Relaxed structures: Ba2AgAs

In Ba2AgAs, every Ba atom was replaced by Ca or Sr. Each began in the structure of Ba2AgAs, and the atoms and the lattice relaxed within its symmetry.

Ba2AgAs (Fm-3m), relaxed in PBEsol (VASP):
{"group": "Fm-3m", "cell": {"a": 7.89}, "sites": [["Ag", "4a", 0, 0, 0], ["As", "4b", 0, 0, 0.5], ["Ba", "8c", 0.25, 0.25, 0.25]]}

Ba2AgAs (Fm-3m), relaxed in BEEF-vdW (VASP):
{"group": "Fm-3m", "cell": {"a": 8.127}, "sites": [["Ag", "4a", 0, 0, 0], ["As", "4b", 0, 0, 0.5], ["Ba", "8c", 0.25, 0.25, 0.25]]}

Ba2AgAs (Fm-3m), relaxed in MS2 (GPAW):
{"group": "Fm-3m", "cell": {"a": 8.019}, "sites": [["Ag", "4a", 0, 0, 0], ["As", "4b", 0, 0, 0.5], ["Ba", "8c", 0.25, 0.25, 0.25]]}

Ba2AgAs (Fm-3m), relaxed in PBEsol+D3 (SIESTA):
{"group": "Fm-3m", "cell": {"a": 7.835}, "sites": [["Ag", "4a", 0, 0, 0], ["As", "4b", 0, 0, 0.5], ["Ba", "8c", 0.25, 0.25, 0.25]]}

Ca2AgAs (Fm-3m), relaxed in PBEsol (VASP):
{"group": "Fm-3m", "cell": {"a": 7.19}, "sites": [["Ag", "4a", 0, 0, 0], ["As", "4b", 0, 0, 0.5], ["Ca", "8c", 0.25, 0.25, 0.25]]}

Ca2AgAs (Fm-3m), relaxed in BEEF-vdW (VASP):
{"group": "Fm-3m", "cell": {"a": 7.384}, "sites": [["Ag", "4a", 0, 0, 0], ["As", "4b", 0, 0, 0.5], ["Ca", "8c", 0.25, 0.25, 0.25]]}

Ca2AgAs (Fm-3m), relaxed in MS2 (GPAW):
{"group": "Fm-3m", "cell": {"a": 7.268}, "sites": [["Ag", "4a", 0, 0, 0], ["As", "4b", 0, 0, 0.5], ["Ca", "8c", 0.25, 0.25, 0.25]]}

Ca2AgAs (Fm-3m), relaxed in PBEsol+D3 (SIESTA):
{"group": "Fm-3m", "cell": {"a": 7.137}, "sites": [["Ag", "4a", 0, 0, 0], ["As", "4b", 0, 0, 0.5], ["Ca", "8c", 0.25, 0.25, 0.25]]}

Sr2AgAs (Fm-3m), relaxed in PBEsol (VASP):
{"group": "Fm-3m", "cell": {"a": 7.565}, "sites": [["Ag", "4a", 0, 0, 0], ["As", "4b", 0, 0, 0.5], ["Sr", "8c", 0.25, 0.25, 0.25]]}

Sr2AgAs (Fm-3m), relaxed in BEEF-vdW (VASP):
{"group": "Fm-3m", "cell": {"a": 7.767}, "sites": [["Ag", "4a", 0, 0, 0], ["As", "4b", 0, 0, 0.5], ["Sr", "8c", 0.25, 0.25, 0.25]]}

Sr2AgAs (Fm-3m), relaxed in MS2 (GPAW):
{"group": "Fm-3m", "cell": {"a": 7.65}, "sites": [["Ag", "4a", 0, 0, 0], ["As", "4b", 0, 0, 0.5], ["Sr", "8c", 0.25, 0.25, 0.25]]}

Sr2AgAs (Fm-3m), relaxed in PBEsol+D3 (SIESTA):
{"group": "Fm-3m", "cell": {"a": 7.494}, "sites": [["Ag", "4a", 0, 0, 0], ["As", "4b", 0, 0, 0.5], ["Sr", "8c", 0.25, 0.25, 0.25]]}

Sr2AgAs (Fm-3m), held on the lattice of Ba2AgAs, relaxed in r2SCAN (VASP):
{"group": "Fm-3m", "cell": {"a": 8.031}, "sites": [["Ag", "4a", 0, 0, 0], ["As", "4b", 0, 0, 0.5], ["Sr", "8c", 0.25, 0.25, 0.25]]}

Sr2AgAs (Fm-3m), held on the lattice of Ba2AgAs, relaxed in PBEsol (VASP):
{"group": "Fm-3m", "cell": {"a": 7.89}, "sites": [["Ag", "4a", 0, 0, 0], ["As", "4b", 0, 0, 0.5], ["Sr", "8c", 0.25, 0.25, 0.25]]}

Sr2AgAs (Fm-3m), held on the lattice of Ba2AgAs, relaxed in BEEF-vdW (VASP):
{"group": "Fm-3m", "cell": {"a": 8.127}, "sites": [["Ag", "4a", 0, 0, 0], ["As", "4b", 0, 0, 0.5], ["Sr", "8c", 0.25, 0.25, 0.25]]}

Sr2AgAs (Fm-3m), held on the lattice of Ba2AgAs, relaxed in MS2 (GPAW):
{"group": "Fm-3m", "cell": {"a": 8.019}, "sites": [["Ag", "4a", 0, 0, 0], ["As", "4b", 0, 0, 0.5], ["Sr", "8c", 0.25, 0.25, 0.25]]}

Sr2AgAs (Fm-3m), held on the lattice of Ba2AgAs, relaxed in PBEsol+D3 (SIESTA):
{"group": "Fm-3m", "cell": {"a": 7.835}, "sites": [["Ag", "4a", 0, 0, 0], ["As", "4b", 0, 0, 0.5], ["Sr", "8c", 0.25, 0.25, 0.25]]}
